Relaxed structures: In2SeS

Sheets with different numbers of (0001) layers were taken from layered In2SeS, stacked as in the bulk. Each sheet stands free in vacuum, and its atoms and in-plane lattice relaxed.

In2SeS (P3m1), relaxed in PBE+D3(BJ) (GPAW):
{"group": "P3m1", "cell": {"a": 3.947, "c": 16.287}, "sites": [["In", "1b", "1/3", "2/3", 0.4116], ["In", "1b", "1/3", "2/3", 0.5825], ["In", "1c", "2/3", "1/3", 0.0829], ["In", "1c", "2/3", "1/3", 0.912], ["S", "1a", 0, 0, 0.8418], ["S", "1c", "2/3", "1/3", 0.3414], ["Se", "1a", 0, 0, 0.1641], ["Se", "1c", "2/3", "1/3", 0.6636]]}

A sheet of In2SeS (P3m1), 1 layer, relaxed in PBE+D3(BJ) (GPAW):
4
Lattice="3.9362 0 0 -1.9681 3.4089 0 0 0 18.2629" pbc="T T F"
Se 0 0 6.489
In 0 2.273 7.829
In 0 2.273 10.617
S 0 0 11.773

A sheet of In2SeS (P3m1), 2 layers, relaxed in PBE+D3(BJ) (GPAW):
8
Lattice="3.941 0 0 -1.9705 3.413 0 0 0 26.4462" pbc="T T F"
Se 0 0 6.483
In 0 2.275 7.821
In 0 2.275 10.608
S 0 0 11.754
Se 0 2.275 14.693
In 1.971 1.138 16.023
In 1.971 1.138 18.81
S 0 2.275 19.962

A sheet of In2SeS (P3m1), 3 layers, relaxed in PBE+D3(BJ) (GPAW):
12
Lattice="3.9424 0 0 -1.9712 3.4142 0 0 0 34.6161" pbc="T T F"
Se 0 0 6.494
In 0 2.276 7.831
In 0 2.276 10.618
S 0 0 11.762
Se 0 2.276 14.685
In 1.971 1.138 16.013
In 1.971 1.138 18.799
S 0 2.276 19.943
Se 0 0 22.852
In 0 2.276 24.184
In 0 2.276 26.971
S 0 0 28.122

A sheet of In2SeS (P3m1), 4 layers, relaxed in PBE+D3(BJ) (GPAW):
16
Lattice="3.9436 0 0 -1.9718 3.4152 0 0 0 42.7993" pbc="T T F"
Se 0 0 6.499
In 0 2.277 7.835
In 0 2.277 10.622
S 0 0 11.766
Se 0 2.277 14.691
In 1.972 1.138 16.018
In 1.972 1.138 18.804
S 0 2.277 19.947
Se 0 0 22.849
In 0 2.277 24.179
In 0 2.277 26.965
S 0 0 28.108
Se 0 2.277 31.035
In 1.972 1.138 32.364
In 1.972 1.138 35.151
S 0 2.277 36.301
